Relaxed structures: Pb2ZrTiO6

In Pb2ZrTiO6, one Pb atom in 8 was replaced by Al, Sb or Au. All runs used one cell of 40 atoms, in which the atoms and the lattice relaxed.

Pb2ZrTiO6 (I4mm), relaxed in PBE (Quantum ESPRESSO):
{"group": "I4mm", "cell": {"a": 5.67, "c": 8.866}, "sites": [["O", "2a", 0, 0, 0.0084], ["O", "2a", 0, 0, 0.4894], ["O", "8c", 0.2433, 0.2433, 0.2433], ["Pb", "4b", 0, 0.5, 0.0693], ["Ti", "2a", 0, 0, 0.2882], ["Zr", "2a", 0, 0, 0.7924]]}

Al substituting for Pb in Pb2ZrTiO6 (I4mm), 1 in 8, spin-polarized, relaxed in PBE (Quantum ESPRESSO):
40
Lattice="5.741 -5.7078 0.0216 -5.7415 -5.7083 -0.0204 -0.0312 5.7089 -8.6124" pbc="T T T"
O -0.199 0.147 -8.551
O 5.54 -0.168 -8.535
Pb 0.073 2.879 -8.277
Pb -2.643 0.017 -8.224
Pb 3.079 -0.029 -8.2
Al -0.049 -2.855 -6.789
O -1.325 -4.158 -6.609
O 1.215 -4.152 -6.599
O -1.326 -1.554 -6.603
O 1.215 -1.56 -6.601
O -4.371 -1.343 -6.542
O 1.382 1.326 -6.52
O 4.213 -1.286 -6.431
O -1.525 1.28 -6.449
Ti -0.008 -5.747 -6.18
Zr -3.014 -2.858 -6.231
Zr 2.909 -2.858 -6.172
Ti -0.004 0.039 -6.181
O -0.017 -5.738 -4.365
O -0.013 0.026 -4.366
O -3.034 -2.854 -4.291
O 2.812 -2.852 -4.236
Pb -2.813 -5.734 -3.789
Pb 2.926 -5.695 -3.767
Pb 0.151 -8.561 -3.75
Pb 0.068 -2.856 -3.663
O -1.48 -4.248 -2.282
O -1.48 -1.464 -2.287
O -1.528 -7.147 -2.186
O 4.214 -4.271 -2.165
O -4.256 -4.242 -2.166
O 1.431 -4.232 -2.208
O 1.429 -1.48 -2.208
O 1.486 -7.174 -2.148
Zr 0.01 -5.741 -1.865
Ti -2.846 -2.857 -1.857
Ti 2.885 -2.856 -1.856
Zr 0.01 0.033 -1.871
O -2.662 -2.851 -0.068
O 2.728 -2.851 -0.057

Sb substituting for Pb in Pb2ZrTiO6 (I4mm), 1 in 8, spin-polarized, relaxed in PBE (Quantum ESPRESSO):
40
Lattice="5.7167 -5.712 0.0003 -5.7207 -5.7161 -0.0213 -0.0141 5.6983 -8.6312" pbc="T T T"
O 5.596 -0.164 -8.546
O -0.145 0.052 -8.527
Pb -2.694 0.042 -8.171
Pb 0.039 3 -8.201
Pb 2.946 0.017 -8.135
Sb -0.019 -2.849 -7.705
O -1.351 -4.229 -6.655
O 1.261 -4.201 -6.639
O -1.328 -1.539 -6.609
O 1.284 -1.521 -6.646
O -4.338 -1.369 -6.505
O 4.253 -1.344 -6.456
O 1.413 1.31 -6.481
O -1.486 1.287 -6.432
Ti -0.01 -5.74 -6.166
Zr -2.967 -2.868 -6.164
Ti 0.001 0.023 -6.16
Zr 2.905 -2.87 -6.149
O -0.01 -5.692 -4.363
O 0.003 -0.053 -4.353
O -2.91 -2.875 -4.24
O 2.78 -2.866 -4.226
Pb -2.848 -5.701 -3.75
Pb 0.031 -8.548 -3.697
Pb 2.854 -5.704 -3.735
Pb 0.026 -2.852 -3.747
O -1.504 -7.175 -2.215
O 1.46 -7.185 -2.179
O -4.253 -4.259 -2.185
O -1.489 -4.267 -2.224
O 1.447 -4.258 -2.183
O 4.215 -4.26 -2.196
O -1.483 -1.474 -2.225
O 1.433 -1.484 -2.181
Zr -0.009 0.012 -1.853
Zr -0.008 -5.722 -1.827
Ti -2.847 -2.861 -1.844
Ti 2.84 -2.855 -1.84
O -2.734 -2.884 -0.041
O 2.755 -2.859 -0.036

Au substituting for Pb in Pb2ZrTiO6 (I4mm), 1 in 8, spin-polarized, relaxed in PBE (Quantum ESPRESSO):
40
Lattice="5.7578 -5.7696 -0.0161 -5.8073 -5.8188 -0.0572 -0.0066 5.7387 -8.3325" pbc="T T T"
O 5.541 -0.151 -8.266
O -0.166 0.142 -8.239
Pb 3.07 0.11 -8.092
Pb -2.739 0.111 -8.016
Pb 0.036 2.929 -8.048
Au -0.071 -2.953 -6.685
O 1.34 -4.466 -6.444
O -4.389 -1.44 -6.396
O -1.483 -1.445 -6.39
O -1.661 -4.634 -6.283
O 1.459 -1.287 -6.347
O 4.44 -1.575 -6.23
O -1.594 1.243 -6.193
O 1.212 1.524 -6.232
Ti -0.031 -5.964 -6.096
Zr -2.97 -2.921 -6.123
Zr 2.879 -2.863 -6.082
Ti 0.006 0.108 -6.042
O -0.024 -5.91 -4.281
O -3.041 -3.008 -4.156
O -0.038 -0.034 -4.209
O 2.741 -3 -4.112
Pb 0.14 -8.662 -3.756
Pb -2.822 -5.619 -3.807
Pb 2.931 -5.565 -3.821
Pb 0.084 -2.909 -3.589
O -1.517 -4.376 -2.236
O 1.434 -4.394 -2.153
O 4.212 -4.357 -2.152
O -1.525 -1.54 -2.159
O 1.409 -7.379 -2.09
O -1.582 -7.308 -2.144
O -4.29 -4.406 -2.143
O 1.394 -1.591 -2.048
Ti -2.875 -2.861 -1.861
Ti 2.934 -2.846 -1.856
Zr 0.031 0.023 -1.871
Zr 0.001 -5.852 -1.829
O -2.721 -2.996 -0.05
O 2.795 -3.041 -0.038
